Relaxed structures: Sc2Ag2Cu2InGa

In Sc2Ag2Cu2InGa, every Ga atom was replaced by Mg, Cd or Sn. Each began in the structure of Sc2Ag2Cu2InGa, and the atoms and the lattice relaxed within its symmetry.

Sc2Ag2Cu2InGa (P-4m2), relaxed in r2SCAN (our DFT code) (doubtful: the k-mesh, or the interpolation on it, may be too coarse):
{"group": "P-4m2", "cell": {"a": 4.554, "c": 6.51}, "sites": [["Ag", "2g", 0, 0.5, 0.237], ["Cu", "2g", 0, 0.5, 0.764], ["Ga", "1b", 0.5, 0.5, 0], ["In", "1d", 0, 0, 0.5], ["Sc", "1a", 0, 0, 0], ["Sc", "1c", 0.5, 0.5, 0.5]]}

Sc2Ag2Cu2InGa (P-4m2), relaxed in PBEsol (our DFT code) (doubtful: the k-mesh, or the interpolation on it, may be too coarse):
{"group": "P-4m2", "cell": {"a": 4.518, "c": 6.464}, "sites": [["Ag", "2g", 0, 0.5, 0.2371], ["Cu", "2g", 0, 0.5, 0.7641], ["Ga", "1b", 0.5, 0.5, 0], ["In", "1d", 0, 0, 0.5], ["Sc", "1a", 0, 0, 0], ["Sc", "1c", 0.5, 0.5, 0.5]]}

Sc2Ag2Cu2InGa (P-4m2), relaxed in vdW-DF3-opt1 (Quantum ESPRESSO) (doubtful: the k-mesh, or the interpolation on it, may be too coarse):
{"group": "P-4m2", "cell": {"a": 4.52, "c": 6.473}, "sites": [["Ag", "2g", 0, 0.5, 0.2377], ["Cu", "2g", 0, 0.5, 0.7635], ["Ga", "1b", 0.5, 0.5, 0], ["In", "1d", 0, 0, 0.5], ["Sc", "1a", 0, 0, 0], ["Sc", "1c", 0.5, 0.5, 0.5]]}

Sc2Ag2Cu2InGa (P-4m2), relaxed in LDA (VASP) (doubtful: the k-mesh, or the interpolation on it, may be too coarse):
{"group": "P-4m2", "cell": {"a": 4.468, "c": 6.393}, "sites": [["Ag", "2g", 0, 0.5, 0.2369], ["Cu", "2g", 0, 0.5, 0.7646], ["Ga", "1b", 0.5, 0.5, 0], ["In", "1d", 0, 0, 0.5], ["Sc", "1a", 0, 0, 0], ["Sc", "1c", 0.5, 0.5, 0.5]]}

Sc2Ag2Cu2InGa (P-4m2), relaxed in r2SCAN+SOC (our DFT code) (doubtful: the k-mesh, or the interpolation on it, may be too coarse):
{"group": "P-4m2", "cell": {"a": 4.553, "c": 6.51}, "sites": [["Ag", "2g", 0, 0.5, 0.237], ["Cu", "2g", 0, 0.5, 0.7641], ["Ga", "1b", 0.5, 0.5, 0], ["In", "1d", 0, 0, 0.5], ["Sc", "1a", 0, 0, 0], ["Sc", "1c", 0.5, 0.5, 0.5]]}

Sc2Ag2Cu2InGa (P-4m2), relaxed in HSE06 (our DFT code) (doubtful: the k-mesh, or the interpolation on it, may be too coarse):
{"group": "P-4m2", "cell": {"a": 4.588, "c": 6.529}, "sites": [["Ag", "2g", 0, 0.5, 0.2383], ["Cu", "2g", 0, 0.5, 0.7623], ["Ga", "1b", 0.5, 0.5, 0], ["In", "1d", 0, 0, 0.5], ["Sc", "1a", 0, 0, 0], ["Sc", "1c", 0.5, 0.5, 0.5]]}

Sc2Ag2Cu2MgIn (P-4m2), relaxed in PBEsol (our DFT code) (doubtful: the k-mesh, or the interpolation on it, may be too coarse):
{"group": "P-4m2", "cell": {"a": 4.572, "c": 6.578}, "sites": [["Ag", "2g", 0, 0.5, 0.2418], ["Cu", "2g", 0, 0.5, 0.7552], ["In", "1d", 0, 0, 0.5], ["Mg", "1b", 0.5, 0.5, 0], ["Sc", "1a", 0, 0, 0], ["Sc", "1c", 0.5, 0.5, 0.5]]}

Sc2Ag2Cu2MgIn (P-4m2), relaxed in r2SCAN+SOC (our DFT code) (doubtful: the k-mesh, or the interpolation on it, may be too coarse):
{"group": "P-4m2", "cell": {"a": 4.602, "c": 6.64}, "sites": [["Ag", "2g", 0, 0.5, 0.241], ["Cu", "2g", 0, 0.5, 0.7555], ["In", "1d", 0, 0, 0.5], ["Mg", "1b", 0.5, 0.5, 0], ["Sc", "1a", 0, 0, 0], ["Sc", "1c", 0.5, 0.5, 0.5]]}

Sc2Ag2Cu2MgIn (P-4m2), relaxed in HSE06 (our DFT code) (doubtful: the k-mesh, or the interpolation on it, may be too coarse):
{"group": "P-4m2", "cell": {"a": 4.67, "c": 6.589}, "sites": [["Ag", "2g", 0, 0.5, 0.2409], ["Cu", "2g", 0, 0.5, 0.757], ["In", "1d", 0, 0, 0.5], ["Mg", "1b", 0.5, 0.5, 0], ["Sc", "1a", 0, 0, 0], ["Sc", "1c", 0.5, 0.5, 0.5]]}

Sc2Ag2Cu2MgIn (P-4m2), relaxed in LDA (CP2K) (doubtful: the k-mesh, or the interpolation on it, may be too coarse):
{"group": "P-4m2", "cell": {"a": 4.528, "c": 6.513}, "sites": [["Ag", "2g", 0, 0.5, 0.2422], ["Cu", "2g", 0, 0.5, 0.754], ["In", "1d", 0, 0, 0.5], ["Mg", "1b", 0.5, 0.5, 0], ["Sc", "1a", 0, 0, 0], ["Sc", "1c", 0.5, 0.5, 0.5]]}

Sc2Ag2Cu2CdIn (P-4m2), relaxed in PBEsol (our DFT code) (doubtful: the k-mesh, or the interpolation on it, may be too coarse):
{"group": "P-4m2", "cell": {"a": 4.588, "c": 6.521}, "sites": [["Ag", "2g", 0, 0.5, 0.2477], ["Cd", "1b", 0.5, 0.5, 0], ["Cu", "2g", 0, 0.5, 0.7518], ["In", "1d", 0, 0, 0.5], ["Sc", "1a", 0, 0, 0], ["Sc", "1c", 0.5, 0.5, 0.5]]}

Sc2Ag2Cu2CdIn (P-4m2), relaxed in r2SCAN+SOC (our DFT code) (doubtful: the k-mesh, or the interpolation on it, may be too coarse):
{"group": "P-4m2", "cell": {"a": 4.629, "c": 6.564}, "sites": [["Ag", "2g", 0, 0.5, 0.2473], ["Cd", "1b", 0.5, 0.5, 0], ["Cu", "2g", 0, 0.5, 0.7515], ["In", "1d", 0, 0, 0.5], ["Sc", "1a", 0, 0, 0], ["Sc", "1c", 0.5, 0.5, 0.5]]}

Sc2Ag2Cu2CdIn (P-4m2), relaxed in HSE06 (our DFT code) (doubtful: the k-mesh, or the interpolation on it, may be too coarse):
{"group": "P-4m2", "cell": {"a": 4.647, "c": 6.645}, "sites": [["Ag", "2g", 0, 0.5, 0.2487], ["Cd", "1b", 0.5, 0.5, 0], ["Cu", "2g", 0, 0.5, 0.7507], ["In", "1d", 0, 0, 0.5], ["Sc", "1a", 0, 0, 0], ["Sc", "1c", 0.5, 0.5, 0.5]]}

Sc2Ag2Cu2CdIn (P-4m2), relaxed in LDA (CP2K) (doubtful: the k-mesh, or the interpolation on it, may be too coarse):
{"group": "P-4m2", "cell": {"a": 4.546, "c": 6.457}, "sites": [["Ag", "2g", 0, 0.5, 0.2485], ["Cd", "1b", 0.5, 0.5, 0], ["Cu", "2g", 0, 0.5, 0.7512], ["In", "1d", 0, 0, 0.5], ["Sc", "1a", 0, 0, 0], ["Sc", "1c", 0.5, 0.5, 0.5]]}

Sc2Ag2Cu2InSn (P-4m2), relaxed in PBEsol (our DFT code) (doubtful: the k-mesh, or the interpolation on it, may be too coarse):
{"group": "P-4m2", "cell": {"a": 4.632, "c": 6.46}, "sites": [["Ag", "2g", 0, 0.5, 0.2525], ["Cu", "2g", 0, 0.5, 0.748], ["In", "1d", 0, 0, 0.5], ["Sc", "1a", 0, 0, 0], ["Sc", "1c", 0.5, 0.5, 0.5], ["Sn", "1b", 0.5, 0.5, 0]]}

Sc2Ag2Cu2InSn (P-4m2), relaxed in vdW-DF3-opt1 (Quantum ESPRESSO) (doubtful: the k-mesh, or the interpolation on it, may be too coarse):
{"group": "P-4m2", "cell": {"a": 4.636, "c": 6.464}, "sites": [["Ag", "2g", 0, 0.5, 0.2529], ["Cu", "2g", 0, 0.5, 0.7472], ["In", "1d", 0, 0, 0.5], ["Sc", "1a", 0, 0, 0], ["Sc", "1c", 0.5, 0.5, 0.5], ["Sn", "1b", 0.5, 0.5, 0]]}

Sc2Ag2Cu2InSn (P-4m2), relaxed in LDA (VASP) (doubtful: the k-mesh, or the interpolation on it, may be too coarse):
{"group": "P-4m2", "cell": {"a": 4.582, "c": 6.389}, "sites": [["Ag", "2g", 0, 0.5, 0.2526], ["Cu", "2g", 0, 0.5, 0.7476], ["In", "1d", 0, 0, 0.5], ["Sc", "1a", 0, 0, 0], ["Sc", "1c", 0.5, 0.5, 0.5], ["Sn", "1b", 0.5, 0.5, 0]]}

Sc2Ag2Cu2InSn (P-4m2), relaxed in r2SCAN+SOC (our DFT code) (doubtful: the k-mesh, or the interpolation on it, may be too coarse):
{"group": "P-4m2", "cell": {"a": 4.669, "c": 6.507}, "sites": [["Ag", "2g", 0, 0.5, 0.253], ["Cu", "2g", 0, 0.5, 0.7478], ["In", "1d", 0, 0, 0.5], ["Sc", "1a", 0, 0, 0], ["Sc", "1c", 0.5, 0.5, 0.5], ["Sn", "1b", 0.5, 0.5, 0]]}

Sc2Ag2Cu2InSn (P-4m2), relaxed in HSE06 (our DFT code) (doubtful: the k-mesh, or the interpolation on it, may be too coarse):
{"group": "P-4m2", "cell": {"a": 4.658, "c": 6.632}, "sites": [["Ag", "2g", 0, 0.5, 0.2523], ["Cu", "2g", 0, 0.5, 0.7475], ["In", "1d", 0, 0, 0.5], ["Sc", "1a", 0, 0, 0], ["Sc", "1c", 0.5, 0.5, 0.5], ["Sn", "1b", 0.5, 0.5, 0]]}

Sc2Ag2Cu2MgIn (P-4m2), held on the lattice of Sc2Ag2Cu2InGa, relaxed in r2SCAN (our DFT code) (doubtful: the k-mesh, or the interpolation on it, may be too coarse):
{"group": "P-4m2", "cell": {"a": 4.554, "c": 6.51}, "sites": [["Ag", "2g", 0, 0.5, 0.2403], ["Cu", "2g", 0, 0.5, 0.756], ["In", "1d", 0, 0, 0.5], ["Mg", "1b", 0.5, 0.5, 0], ["Sc", "1a", 0, 0, 0], ["Sc", "1c", 0.5, 0.5, 0.5]]}

Sc2Ag2Cu2MgIn (P-4m2), held on the lattice of Sc2Ag2Cu2InGa, relaxed in PBEsol (our DFT code) (doubtful: the k-mesh, or the interpolation on it, may be too coarse):
{"group": "P-4m2", "cell": {"a": 4.518, "c": 6.464}, "sites": [["Ag", "2g", 0, 0.5, 0.241], ["Cu", "2g", 0, 0.5, 0.7559], ["In", "1d", 0, 0, 0.5], ["Mg", "1b", 0.5, 0.5, 0], ["Sc", "1a", 0, 0, 0], ["Sc", "1c", 0.5, 0.5, 0.5]]}

Sc2Ag2Cu2MgIn (P-4m2), held on the lattice of Sc2Ag2Cu2InGa, relaxed in r2SCAN+SOC (our DFT code) (doubtful: the k-mesh, or the interpolation on it, may be too coarse):
{"group": "P-4m2", "cell": {"a": 4.553, "c": 6.51}, "sites": [["Ag", "2g", 0, 0.5, 0.2403], ["Cu", "2g", 0, 0.5, 0.7561], ["In", "1d", 0, 0, 0.5], ["Mg", "1b", 0.5, 0.5, 0], ["Sc", "1a", 0, 0, 0], ["Sc", "1c", 0.5, 0.5, 0.5]]}

Sc2Ag2Cu2MgIn (P-4m2), held on the lattice of Sc2Ag2Cu2InGa, relaxed in HSE06 (our DFT code) (doubtful: the k-mesh, or the interpolation on it, may be too coarse):
{"group": "P-4m2", "cell": {"a": 4.588, "c": 6.531}, "sites": [["Ag", "2g", 0, 0.5, 0.2408], ["Cu", "2g", 0, 0.5, 0.7567], ["In", "1d", 0, 0, 0.5], ["Mg", "1b", 0.5, 0.5, 0], ["Sc", "1a", 0, 0, 0], ["Sc", "1c", 0.5, 0.5, 0.5]]}

Sc2Ag2Cu2MgIn (P-4m2), held on the lattice of Sc2Ag2Cu2InGa, relaxed in LDA (CP2K) (doubtful: the k-mesh, or the interpolation on it, may be too coarse):
{"group": "P-4m2", "cell": {"a": 4.474, "c": 6.403}, "sites": [["Ag", "2g", 0, 0.5, 0.2413], ["Cu", "2g", 0, 0.5, 0.7549], ["In", "1d", 0, 0, 0.5], ["Mg", "1b", 0.5, 0.5, 0], ["Sc", "1a", 0, 0, 0], ["Sc", "1c", 0.5, 0.5, 0.5]]}
